Cubic Cr6GaAl from first principles

This crystal was built from Mo6GaAl (Pm-3; itself made from Mo3Al by substitution) by replacing Mo by Cr.

Structure relaxed by PBEsol in the program GPAW. Relaxed separately: the machine-learned potential MACE-MPA-0.

Computing times, on virtual CPUs of a shared server
Method | k-points | One run
PBEsol (GPAW) | 7×7×7 | 91 s on 2 CPUs
r2SCAN (VASP) | 7×7×7 | not given
MACE-MPA-0 | n/a | under 1 s on 1 CPU
One run is the wall time to compute the 8-atom cell from scratch, at fixed geometry with those k-points, plus any analysis of its bands, orbitals and charges, which differs between methods.

The density of states is a broadened average over interpolated bands, and can be 20% or more from the value at the Fermi level itself. The properties listed below are for a state with no moment on Cr.

The crystal is cubic (Pm-3). Its primitive cell in JSON:
{"lattice_angstrom": [[0.0, 4.5475, 0.0], [4.5475, 0.0, 0.0], [0.0, 0.0, -4.5475]], "species": ["Al", "Ga", "Cr", "Cr", "Cr", "Cr", "Cr", "Cr"], "fractional": [[0.0, 0.0, 0.0], [0.5, 0.5, 0.5], [0.0, 0.2497, 0.5], [0.0, 0.7503, 0.5], [0.5, 0.0, 0.7503], [0.5, 0.0, 0.2497], [0.7503, 0.5, 0.0], [0.2497, 0.5, 0.0]]}

At 0 K, MACE-MPA-0 finds no imaginary vibration in a supercell of 64 atoms.

Method | Formation energy (eV/atom) | Volume per atom (Å³) | Bulk modulus (GPa) | Density of states at E_F (states/eV per atom)
PBEsol | n/a | 11.76 | n/a | 0.66
MACE-MPA-0 | −0.039 | 12.27 | 182 | n/a

It has no band gap in PBEsol, and the states at the Fermi level are mainly Cr d.